Relaxed structures: HfTaC2

One point defect at a time was put into HfTaC2: C vacancy; Hf vacancy. The perfect cell has 28 atoms. Its lattice was held, and the atoms relaxed.

A neutral C vacancy in HfTaC2 (R-3m), 28-atom cell, relaxed in PBEsol (VASP):
{"group": "R3", "cell": {"a": 8.438, "c": 15.691}, "sites": [["C", "3a", 0, 0, 0.3181], ["C", "9b", 0.0464, 0.808, 0.9853], ["C", "9b", 0.0482, 0.8091, 0.491], ["C", "9b", 0.1402, 0.4274, 0.3185], ["C", "9b", 0.1419, 0.427, 0.8241], ["Hf", "3a", 0, 0, 0.0718], ["Hf", "9b", 0.0462, 0.8028, 0.7353], ["Hf", "9b", 0.1417, 0.4289, 0.0724], ["Ta", "3a", 0, 0, 0.5706], ["Ta", "9b", 0.0453, 0.8071, 0.2373], ["Ta", "9b", 0.1322, 0.4196, 0.5745]]}

A neutral Hf vacancy in HfTaC2 (R-3m), 28-atom cell, relaxed in PBEsol (VASP):
{"group": "R-3", "cell": {"a": 8.438, "c": 15.691}, "sites": [["C", "6c", 0, 0, 0.2537], ["C", "18f", 0.0452, 0.8079, 0.9189], ["C", "18f", 0.0487, 0.8054, 0.4109], ["Hf", "18f", 0.0492, 0.8064, 0.1667], ["Ta", "3a", 0, 0, 0], ["Ta", "18f", 0.0494, 0.8166, 0.6626]]}
